Relaxed structures: La

In pure La, every La atom was replaced by Y or Lu. Each began in the structure of La, and the atoms and the lattice relaxed within its symmetry.

La (P63/mmc), relaxed in PBE (CP2K):
{"group": "P6_3/mmc", "cell": {"a": 3.829, "c": 6.225}, "sites": [["La", "2c", "1/3", "2/3", 0.25]]}
